Relaxed structures: Ru11Rh3

The amount of Ag in Ru11Rh3 was varied, by putting it in place of one Ru atom (site 11 of 11) in cells of 42 and 14 atoms. In each cell the atoms and the lattice relaxed.

Ru11Rh3 (P3m1), relaxed in rSCAN (VASP):
{"group": "P3m1", "cell": {"a": 2.705, "c": 29.968}, "sites": [["Rh", "1b", "1/3", "2/3", 0.4634], ["Rh", "1b", "1/3", "2/3", 0.606], ["Rh", "1c", "2/3", "1/3", 0.6805], ["Ru", "1b", "1/3", "2/3", 0.036], ["Ru", "1b", "1/3", "2/3", 0.1782], ["Ru", "1b", "1/3", "2/3", 0.3205], ["Ru", "1b", "1/3", "2/3", 0.7524], ["Ru", "1b", "1/3", "2/3", 0.8936], ["Ru", "1c", "2/3", "1/3", 0.1069], ["Ru", "1c", "2/3", "1/3", 0.2493], ["Ru", "1c", "2/3", "1/3", 0.3906], ["Ru", "1c", "2/3", "1/3", 0.5352], ["Ru", "1c", "2/3", "1/3", 0.8225], ["Ru", "1c", "2/3", "1/3", 0.9649]]}

Ag substituting for Ru (site 11 of 11) in Ru11Rh3 (P3m1), 3.03% Ag, relaxed in r2SCAN (our DFT code):
{"group": "P31m", "cell": {"a": 4.685, "c": 30.084}, "sites": [["Ag", "1a", 0, 0, 0.9647], ["Rh", "1a", 0, 0, 0.6797], ["Rh", "2b", "1/3", "2/3", 0.6795], ["Rh", "3c", 0, 0.3331, 0.4635], ["Rh", "3c", 0, 0.3334, 0.6053], ["Ru", "1a", 0, 0, 0.1078], ["Ru", "1a", 0, 0, 0.2502], ["Ru", "1a", 0, 0, 0.391], ["Ru", "1a", 0, 0, 0.5349], ["Ru", "1a", 0, 0, 0.8214], ["Ru", "2b", "1/3", "2/3", 0.1088], ["Ru", "2b", "1/3", "2/3", 0.2507], ["Ru", "2b", "1/3", "2/3", 0.3911], ["Ru", "2b", "1/3", "2/3", 0.5349], ["Ru", "2b", "1/3", "2/3", 0.8206], ["Ru", "2b", "1/3", "2/3", 0.9649], ["Ru", "3c", 0, 0.3333, 0.7513], ["Ru", "3c", 0, 0.3336, 0.3212], ["Ru", "3c", 0, 0.3337, 0.1791], ["Ru", "3c", 0, 0.3382, 0.8905], ["Ru", "3c", 0, 0.3385, 0.0389]]}

Ag substituting for Ru (site 11 of 11) in Ru11Rh3 (P3m1), 3.03% Ag, relaxed in PBEsol (our DFT code):
{"group": "P31m", "cell": {"a": 4.662, "c": 29.963}, "sites": [["Ag", "1a", 0, 0, 0.9647], ["Rh", "1a", 0, 0, 0.6796], ["Rh", "2b", "1/3", "2/3", 0.6793], ["Rh", "3c", 0, 0.3331, 0.4636], ["Rh", "3c", 0, 0.3334, 0.6054], ["Ru", "1a", 0, 0, 0.1077], ["Ru", "1a", 0, 0, 0.2502], ["Ru", "1a", 0, 0, 0.3912], ["Ru", "1a", 0, 0, 0.535], ["Ru", "1a", 0, 0, 0.8214], ["Ru", "2b", "1/3", "2/3", 0.1087], ["Ru", "2b", "1/3", "2/3", 0.2506], ["Ru", "2b", "1/3", "2/3", 0.3913], ["Ru", "2b", "1/3", "2/3", 0.535], ["Ru", "2b", "1/3", "2/3", 0.8207], ["Ru", "2b", "1/3", "2/3", 0.9648], ["Ru", "3c", 0, 0.3335, 0.7511], ["Ru", "3c", 0, 0.3336, 0.3213], ["Ru", "3c", 0, 0.3336, 0.1791], ["Ru", "3c", 0, 0.3379, 0.8907], ["Ru", "3c", 0, 0.3382, 0.0386]]}

Ag substituting for Ru (site 11 of 11) in Ru11Rh3 (P3m1), 3.03% Ag, relaxed in HSE06 (our DFT code):
{"group": "P31m", "cell": {"a": 4.654, "c": 29.863}, "sites": [["Ag", "1a", 0, 0, 0.0352], ["Rh", "1a", 0, 0, 0.32], ["Rh", "2b", "1/3", "2/3", 0.3204], ["Rh", "3c", 0, 0.6668, 0.3953], ["Rh", "3c", 0, 0.6672, 0.5367], ["Ru", "1a", 0, 0, 0.1785], ["Ru", "1a", 0, 0, 0.4652], ["Ru", "1a", 0, 0, 0.6093], ["Ru", "1a", 0, 0, 0.7498], ["Ru", "1a", 0, 0, 0.8922], ["Ru", "2b", "1/3", "2/3", 0.0347], ["Ru", "2b", "1/3", "2/3", 0.1793], ["Ru", "2b", "1/3", "2/3", 0.4653], ["Ru", "2b", "1/3", "2/3", 0.6091], ["Ru", "2b", "1/3", "2/3", 0.749], ["Ru", "2b", "1/3", "2/3", 0.891], ["Ru", "3c", 0, 0.6613, 0.9607], ["Ru", "3c", 0, 0.6615, 0.1098], ["Ru", "3c", 0, 0.6663, 0.8209], ["Ru", "3c", 0, 0.6666, 0.6788], ["Ru", "3c", 0, 0.6667, 0.2484]]}

Ag substituting for Ru (site 11 of 11) in Ru11Rh3 (P3m1), 9.09% Ag, relaxed in r2SCAN (our DFT code):
14
Lattice="2.7101 0 0 -1.355 2.347 0 0 0 30.3968" pbc="T T T"
Ru 0 1.565 1.377
Ru 1.355 0.782 3.424
Ru 0 1.565 5.552
Ru 1.355 0.782 7.693
Ru 0 1.565 9.82
Ru 1.355 0.782 11.91
Rh 0 1.565 14.087
Ru 1.355 0.782 16.23
Rh 0 1.565 18.344
Rh 1.355 0.782 20.572
Ru 0 1.565 22.731
Ru 1.355 0.782 24.827
Ru 0 1.565 26.883
Ag 1.355 0.782 29.328

Ag substituting for Ru (site 11 of 11) in Ru11Rh3 (P3m1), 9.09% Ag, relaxed in PBEsol (our DFT code):
14
Lattice="2.6969 0 0 -1.3484 2.3356 0 0 0 30.2303" pbc="T T T"
Ru 0 1.557 1.343
Ru 1.348 0.779 3.387
Ru 0 1.557 5.508
Ru 1.348 0.779 7.641
Ru 0 1.557 9.76
Ru 1.348 0.779 11.846
Rh 0 1.557 14.012
Ru 1.348 0.779 16.147
Rh 0 1.557 18.255
Rh 1.348 0.779 20.466
Ru 0 1.557 22.615
Ru 1.348 0.779 24.707
Ru 0 1.557 26.76
Ag 1.348 0.779 29.166

Ag substituting for Ru (site 11 of 11) in Ru11Rh3 (P3m1), 9.09% Ag, relaxed in HSE06 (our DFT code):
14
Lattice="2.6897 0 0 -1.3448 2.3293 0 0 0 30.2802" pbc="T T T"
Ru 0 1.553 1.395
Ru 1.345 0.776 3.43
Ru 0 1.553 5.53
Ru 1.345 0.776 7.686
Ru 0 1.553 9.787
Ru 1.345 0.776 11.865
Rh 0 1.553 14.024
Ru 1.345 0.776 16.16
Rh 0 1.553 18.254
Rh 1.345 0.776 20.501
Ru 0 1.553 22.643
Ru 1.345 0.776 24.72
Ru 0 1.553 26.751
Ag 1.345 0.776 29.214
